Relaxed structures: ZnBi2MnO6

In ZnBi2MnO6, one Zn atom in 4 was replaced by Al, Cd or Hg. All runs used one cell of 40 atoms, in which the atoms and the lattice relaxed.

Al substituting for Zn in ZnBi2MnO6 (R3), 1 in 4, spin-polarized, relaxed in HSE06:
40
Lattice="5.4832 3.1128 -4.6112 5.3238 -3.0873 4.4359 0.0603 -6.7692 -4.9306" pbc="T T T"
O 5.206 -5.029 -6.582
O 6.982 -2.872 -6.529
O 4.22 -2.413 -6.463
Mn 5.475 -3.461 -5.564
Bi 2.77 -1.977 -4.824
Bi 5.476 2.978 -4.64
O 8.512 -7.001 -4.456
O 9.48 -3.903 -4.477
O 3.031 -6.949 -4.407
O 4.074 -3.91 -4.364
O 6.567 -4.476 -4.342
O 5.853 -2.03 -4.317
O 1.246 -4.161 -4.239
O 6.718 1.041 -4.157
O 3.781 0.387 -3.971
Zn 8.275 -5.225 -3.612
Zn 2.751 -5.203 -3.545
Zn 5.533 -0.383 -3.356
Bi 5.593 -3.689 -2.582
Bi 8.168 1.484 -2.403
O 5.086 -8.528 -2.258
Bi 2.979 1.355 -2.255
O 4.145 -5.505 -2.06
O 6.795 -5.729 -2.009
O 7.834 -3.195 -1.817
O 6.915 -0.552 -1.771
O 2.418 -3.162 -1.749
O 9.632 -1.164 -1.691
O 4.163 -0.923 -1.659
O 1.461 -0.574 -1.708
Mn 5.364 -6.648 -1.151
Mn 8.078 -1.715 -0.81
Mn 2.685 -1.658 -0.748
Bi 2.705 -5 -0.379
Bi 5.464 -0.045 -0.151
O 6.566 -2.068 0.383
O 5.573 -4.709 0.526
O 3.758 -2.629 0.55
Al 5.407 -3.114 1.345
Bi 5.423 -6.38 1.873

Al substituting for Zn in ZnBi2MnO6 (R3), 1 in 4, spin-polarized, relaxed in PBEsol:
40
Lattice="5.44 3.1604 -4.4662 5.4357 -3.1548 4.465 -0.0027 -6.5085 -4.601" pbc="T T T"
Bi 5.441 -3.358 -8.967
Bi 8.152 -4.966 -6.747
Bi 2.756 -4.933 -6.734
Bi 5.444 -0.085 -6.73
O 5.081 -4.867 -6.204
O 7.004 -2.817 -6.167
O 4.282 -2.176 -6.209
Mn 5.432 -3.279 -5.235
Bi 5.445 -6.516 -4.569
Bi 2.679 -1.684 -4.49
Bi 8.177 -1.697 -4.519
O 3.122 -6.682 -4.068
O 8.518 -6.685 -4.059
O 9.42 -3.66 -4.065
O 1.033 -4.31 -4.011
O 6.441 -4.348 -3.993
O 3.981 -3.627 -4.033
O 5.842 -1.837 -4.016
O 3.724 0.486 -3.896
O 6.746 1.167 -3.927
Zn 2.725 -4.925 -3.178
Zn 8.164 -4.907 -3.157
Zn 5.451 -0.111 -3.111
Bi 5.43 -3.292 -2.234
O 5.092 -8.317 -1.848
O 4.248 -5.315 -1.78
O 7.007 -5.909 -1.708
O 2.376 -3.169 -1.665
O 7.817 -3.185 -1.664
O 4.275 -1.118 -1.629
O 9.721 -1.149 -1.617
O 1.525 -0.497 -1.625
O 6.992 -0.513 -1.647
Mn 5.423 -6.468 -0.839
Mn 2.734 -1.622 -0.692
Mn 8.152 -1.642 -0.684
O 5.795 -4.747 0.635
O 3.839 -2.694 0.567
O 6.648 -2.048 0.554
Al 5.437 -3.171 1.49

Al substituting for Zn in ZnBi2MnO6 (R3), 1 in 4, spin-polarized, relaxed in r2SCAN:
40
Lattice="5.4275 3.1333 -4.5059 5.3968 -3.1371 4.4658 0.0195 -6.6769 -4.7736" pbc="T T T"
O 5.103 -4.99 -6.363
O 6.978 -2.877 -6.307
O 4.236 -2.314 -6.335
Mn 5.417 -3.402 -5.378
Bi 5.427 3.06 -4.467
O 3.088 -6.852 -4.253
O 8.481 -6.869 -4.244
O 3.981 -3.785 -4.168
O 9.389 -3.816 -4.233
O 6.464 -4.43 -4.119
O 1.096 -4.31 -4.111
O 5.803 -1.948 -4.135
O 6.697 1.093 -4.007
O 3.733 0.467 -3.888
Zn 2.724 -5.114 -3.351
Zn 8.175 -5.107 -3.342
Zn 5.458 -0.259 -3.204
Bi 5.456 -3.494 -2.393
Bi 2.816 1.498 -2.185
Bi 8.135 1.477 -2.236
O 5.106 -8.478 -2.043
O 4.204 -5.441 -1.924
O 6.933 -5.881 -1.827
O 2.405 -3.19 -1.708
O 7.837 -3.211 -1.716
O 1.517 -0.534 -1.675
O 6.959 -0.549 -1.705
O 9.697 -1.157 -1.612
O 4.263 -1.085 -1.63
Mn 5.393 -6.607 -0.987
Mn 2.718 -1.662 -0.723
Mn 8.109 -1.693 -0.72
Bi 2.72 -4.977 -0.203
Bi 8.078 -4.972 -0.182
Bi 5.424 -0.047 -0.038
O 6.603 -2.084 0.493
O 5.701 -4.767 0.591
O 3.801 -2.681 0.591
Al 5.421 -3.187 1.446
Bi 5.435 -6.458 2.05

Al substituting for Zn in ZnBi2MnO6 (R3), 1 in 4, spin-polarized, relaxed in r2SCAN+rVV10:
40
Lattice="5.4318 3.1545 -4.4678 5.4184 -3.1501 4.4553 0.0039 -6.5444 -4.6308" pbc="T T T"
Bi 5.435 -3.417 -9.022
Bi 2.786 -4.986 -6.775
O 5.093 -4.902 -6.231
O 6.996 -2.818 -6.181
O 4.264 -2.217 -6.235
Mn 5.424 -3.305 -5.257
Bi 8.159 -1.739 -4.554
Bi 2.678 -1.723 -4.519
O 3.099 -6.717 -4.099
O 8.48 -6.72 -4.093
O 3.975 -3.673 -4.062
O 9.396 -3.7 -4.1
O 6.443 -4.351 -4.005
O 1.049 -4.301 -4.013
O 5.808 -1.857 -4.038
O 3.734 0.504 -3.881
O 6.73 1.14 -3.942
Zn 2.72 -4.966 -3.204
Zn 8.157 -4.947 -3.188
Zn 5.449 -0.144 -3.122
Bi 0.015 -3.266 -2.296
Bi 5.427 -3.34 -2.269
Bi 8.145 1.52 -2.169
O 5.101 -8.355 -1.894
O 4.227 -5.335 -1.811
O 6.99 -5.883 -1.724
O 2.392 -3.175 -1.679
O 7.828 -3.193 -1.679
O 6.967 -0.528 -1.664
O 4.265 -1.092 -1.625
O 9.702 -1.131 -1.611
O 1.515 -0.51 -1.638
Mn 5.41 -6.495 -0.871
Mn 8.13 -1.653 -0.693
Mn 2.726 -1.632 -0.699
Bi 5.433 -0.024 0.012
O 6.631 -2.071 0.53
O 5.755 -4.752 0.627
O 3.833 -2.676 0.576
Al 5.431 -3.175 1.474

Cd substituting for Zn in ZnBi2MnO6 (R3), 1 in 4, spin-polarized, relaxed in HSE06:
{"group": "R3", "cell": {"a": 11.16, "c": 13.859}, "sites": [["Bi", "3a", 0, 0, 0.0002], ["Bi", "3a", 0, 0, 0.5024], ["Bi", "9b", 0.0072, 0.5012, 0.4994], ["Bi", "9b", 0.1651, 0.3346, 0.3392], ["Cd", "3a", 0, 0, 0.228], ["Mn", "3a", 0, 0, 0.7154], ["Mn", "9b", 0.0022, 0.5017, 0.7132], ["O", "9b", 0.0147, 0.2176, 0.9588], ["O", "9b", 0.0209, 0.724, 0.9542], ["O", "9b", 0.0443, 0.8745, 0.113], ["O", "9b", 0.0449, 0.1496, 0.6251], ["O", "9b", 0.0534, 0.3831, 0.1177], ["O", "9b", 0.1169, 0.6669, 0.1132], ["O", "9b", 0.1642, 0.1084, 0.7854], ["O", "9b", 0.1909, 0.4698, 0.9568], ["Zn", "9b", 0.1649, 0.8315, 0.5661]]}

Cd substituting for Zn in ZnBi2MnO6 (R3), 1 in 4, spin-polarized, relaxed in PBEsol:
{"group": "R3", "cell": {"a": 11.126, "c": 13.611}, "sites": [["Bi", "3a", 0, 0, 0.0052], ["Bi", "3a", 0, 0, 0.5034], ["Bi", "9b", 0.0031, 0.5004, 0.001], ["Bi", "9b", 0.1674, 0.3399, 0.8397], ["Cd", "3a", 0, 0, 0.7711], ["Mn", "3a", 0, 0, 0.2828], ["Mn", "9b", 0.1672, 0.832, 0.6183], ["O", "9b", 0.0038, 0.2854, 0.5455], ["O", "9b", 0.051, 0.1969, 0.7093], ["O", "9b", 0.0534, 0.889, 0.2115], ["O", "9b", 0.0538, 0.6869, 0.7116], ["O", "9b", 0.12, 0.6669, 0.2177], ["O", "9b", 0.1316, 0.4515, 0.7059], ["O", "9b", 0.1507, 0.0431, 0.3732], ["O", "9b", 0.171, 0.1293, 0.884], ["Zn", "9b", 0.0001, 0.5016, 0.7705]]}

Cd substituting for Zn in ZnBi2MnO6 (R3), 1 in 4, spin-polarized, relaxed in r2SCAN:
{"group": "R3", "cell": {"a": 11.166, "c": 13.742}, "sites": [["Bi", "3a", 0, 0, 0.4993], ["Bi", "3a", 0, 0, 0.9971], ["Bi", "9b", 0.0067, 0.5012, 0.4964], ["Bi", "9b", 0.1662, 0.3355, 0.3352], ["Cd", "3a", 0, 0, 0.2284], ["Mn", "3a", 0, 0, 0.7162], ["Mn", "9b", 0.0022, 0.5016, 0.7145], ["O", "9b", 0.0009, 0.7846, 0.4481], ["O", "9b", 0.0134, 0.2164, 0.96], ["O", "9b", 0.0198, 0.7228, 0.9546], ["O", "9b", 0.0433, 0.8733, 0.1152], ["O", "9b", 0.045, 0.1506, 0.6257], ["O", "9b", 0.0526, 0.3831, 0.12], ["O", "9b", 0.1648, 0.1094, 0.7871], ["O", "9b", 0.1897, 0.4699, 0.9573], ["Zn", "9b", 0.1653, 0.8319, 0.5632]]}

Cd substituting for Zn in ZnBi2MnO6 (R3), 1 in 4, spin-polarized, relaxed in r2SCAN+rVV10:
{"group": "R3", "cell": {"a": 11.129, "c": 13.599}, "sites": [["Bi", "3a", 0, 0, 0.0048], ["Bi", "3a", 0, 0, 0.5027], ["Bi", "9b", 0.003, 0.5002, 0.0006], ["Bi", "9b", 0.1676, 0.3397, 0.8392], ["Cd", "3a", 0, 0, 0.7707], ["Mn", "3a", 0, 0, 0.2832], ["Mn", "9b", 0.1673, 0.8318, 0.6184], ["O", "9b", 0.0032, 0.2837, 0.5452], ["O", "9b", 0.0523, 0.1971, 0.7094], ["O", "9b", 0.0556, 0.6866, 0.712], ["O", "9b", 0.0557, 0.8906, 0.2118], ["O", "9b", 0.1188, 0.6681, 0.2181], ["O", "9b", 0.1302, 0.4508, 0.7055], ["O", "9b", 0.1509, 0.0457, 0.3738], ["O", "9b", 0.1703, 0.1281, 0.8835], ["Zn", "9b", 0.0002, 0.5014, 0.7712]]}

Hg substituting for Zn in ZnBi2MnO6 (R3), 1 in 4, spin-polarized, relaxed in HSE06:
{"group": "R3", "cell": {"a": 11.207, "c": 13.841}, "sites": [["Bi", "3a", 0, 0, 0.0053], ["Bi", "3a", 0, 0, 0.5027], ["Bi", "9b", 0.0095, 0.5015, 0.498], ["Bi", "9b", 0.1667, 0.337, 0.3389], ["Hg", "3a", 0, 0, 0.2431], ["Mn", "3a", 0, 0, 0.7157], ["Mn", "9b", 0.0037, 0.5024, 0.7129], ["O", "9b", 0.0137, 0.2146, 0.9597], ["O", "9b", 0.022, 0.7245, 0.9528], ["O", "9b", 0.0428, 0.8702, 0.1142], ["O", "9b", 0.0483, 0.15, 0.6251], ["O", "9b", 0.0533, 0.3833, 0.1173], ["O", "9b", 0.1189, 0.6669, 0.1102], ["O", "9b", 0.1638, 0.1056, 0.7856], ["O", "9b", 0.1812, 0.4626, 0.9534], ["Zn", "9b", 0.1657, 0.8309, 0.5669]]}

Hg substituting for Zn in ZnBi2MnO6 (R3), 1 in 4, spin-polarized, relaxed in PBEsol:
{"group": "R3", "cell": {"a": 11.171, "c": 13.568}, "sites": [["Bi", "3a", 0, 0, 0.5032], ["Bi", "3a", 0, 0, 0.9978], ["Bi", "9b", 0.0062, 0.5032, 0.0022], ["Bi", "9b", 0.1685, 0.342, 0.8416], ["Hg", "3a", 0, 0, 0.7524], ["Mn", "3a", 0, 0, 0.2827], ["Mn", "9b", 0.1684, 0.3369, 0.6185], ["O", "9b", 0.0001, 0.7889, 0.5543], ["O", "9b", 0.0031, 0.2851, 0.5461], ["O", "9b", 0.0493, 0.206, 0.7134], ["O", "9b", 0.0546, 0.6873, 0.7127], ["O", "9b", 0.0557, 0.891, 0.2119], ["O", "9b", 0.1343, 0.4553, 0.7044], ["O", "9b", 0.1514, 0.0459, 0.3734], ["O", "9b", 0.1742, 0.1335, 0.8814], ["Zn", "9b", 0.0018, 0.5016, 0.7706]]}

Hg substituting for Zn in ZnBi2MnO6 (R3), 1 in 4, spin-polarized, relaxed in r2SCAN:
{"group": "R3", "cell": {"a": 11.212, "c": 13.704}, "sites": [["Bi", "3a", 0, 0, 0.5005], ["Bi", "3a", 0, 0, 0.9969], ["Bi", "9b", 0.0052, 0.5019, 0.9989], ["Bi", "9b", 0.1685, 0.3419, 0.8388], ["Hg", "3a", 0, 0, 0.7544], ["Mn", "3a", 0, 0, 0.2835], ["Mn", "9b", 0.1684, 0.8312, 0.6191], ["O", "9b", 0.0026, 0.2835, 0.547], ["O", "9b", 0.0509, 0.2054, 0.7133], ["O", "9b", 0.0567, 0.6873, 0.7135], ["O", "9b", 0.0579, 0.893, 0.213], ["O", "9b", 0.1203, 0.6675, 0.2219], ["O", "9b", 0.1328, 0.4541, 0.7051], ["O", "9b", 0.1512, 0.0483, 0.3744], ["O", "9b", 0.173, 0.1315, 0.8827], ["Zn", "9b", 0.0017, 0.5016, 0.7699]]}

Hg substituting for Zn in ZnBi2MnO6 (R3), 1 in 4, spin-polarized, relaxed in r2SCAN+rVV10:
{"group": "R3", "cell": {"a": 11.173, "c": 13.548}, "sites": [["Bi", "3a", 0, 0, 0.5024], ["Bi", "3a", 0, 0, 0.9984], ["Bi", "9b", 0.0062, 0.5031, 0.0018], ["Bi", "9b", 0.1682, 0.3411, 0.8414], ["Hg", "3a", 0, 0, 0.752], ["Mn", "3a", 0, 0, 0.2828], ["Mn", "9b", 0.1687, 0.3374, 0.6186], ["O", "9b", 0.0029, 0.2835, 0.5455], ["O", "9b", 0.0502, 0.2061, 0.7137], ["O", "9b", 0.0564, 0.6873, 0.7133], ["O", "9b", 0.0582, 0.8928, 0.2119], ["O", "9b", 0.1211, 0.6681, 0.2215], ["O", "9b", 0.1325, 0.4547, 0.7034], ["O", "9b", 0.1516, 0.0491, 0.3738], ["O", "9b", 0.1731, 0.1325, 0.8809], ["Zn", "9b", 0.0018, 0.5014, 0.7714]]}
